Relaxed structures: InAl2As3

Films of InAl2As3 with (11-20) faces were cut to different thicknesses. Each has the bulk's composition, and bare surfaces. Indices refer to the conventional cell of the ordered crystal (P3m1). On the cubic axes of the simpler crystal in which Al and In aren't told apart, (11-20) is of the type {110}. The in-plane lattice was held at the bulk's, and all atoms relaxed.

The (11-20) surface of InAl2As3 (P3m1), 4.2 Å film, relaxed in PBE (GPAW):
12
Lattice="10.1953 0 0 0 7.1966 0 0 0 15.0783" pbc="T T F"
As 2.277 3.445 6.101
As 5.929 0.962 6.316
As 9.237 5.83 6.344
Al 0.109 3.786 7.22
In 3.484 1.395 7.253
Al 7.002 6.172 7.308
Al 7.002 2.574 7.77
In 3.484 4.993 7.825
Al 0.109 0.188 7.859
As 9.237 2.231 8.734
As 5.929 4.56 8.762
As 2.277 7.043 8.977

The (11-20) surface of InAl2As3 (P3m1), 6.2 Å film, relaxed in PBE (GPAW):
18
Lattice="10.1953 0 0 0 7.1966 0 0 0 17.1565" pbc="T T F"
As 2.407 3.684 6.117
As 6.126 1.179 6.33
As 9.34 5.989 6.347
In 3.517 1.385 6.771
Al 0.095 3.793 6.938
Al 6.985 6.168 6.993
Al 6.738 2.159 8.578
As 9.264 2.224 8.578
In 3.184 4.572 8.578
As 5.906 4.574 8.578
Al 9.982 6.975 8.578
As 2.288 7.067 8.578
Al 0.095 3.793 10.219
Al 6.985 6.168 10.163
In 3.517 1.385 10.386
As 6.126 1.179 10.826
As 9.34 5.989 10.81
As 2.407 3.684 11.039

The (11-20) surface of InAl2As3 (P3m1), 8.3 Å film, relaxed in PBE (GPAW):
24
Lattice="10.1953 0 0 0 7.1966 0 0 0 19.2347" pbc="T T F"
As 2.379 3.661 6.039
As 6.123 1.181 6.33
As 9.358 5.998 6.361
In 3.538 1.446 6.874
Al 0.131 3.833 7.039
Al 7.041 6.229 7.119
In 3.289 4.675 8.351
Al 6.769 2.248 8.482
Al 10.058 7.069 8.489
As 9.277 2.276 8.643
As 2.341 7.118 8.639
As 5.965 4.642 8.65
As 5.965 1.044 10.585
As 2.341 3.519 10.596
As 9.277 5.874 10.592
Al 10.058 3.471 10.745
Al 6.769 5.846 10.753
In 3.289 1.077 10.884
Al 7.041 2.631 12.116
Al 0.131 0.234 12.195
In 3.538 5.045 12.361
As 9.358 2.4 12.874
As 6.123 4.779 12.905
As 2.379 0.063 13.196
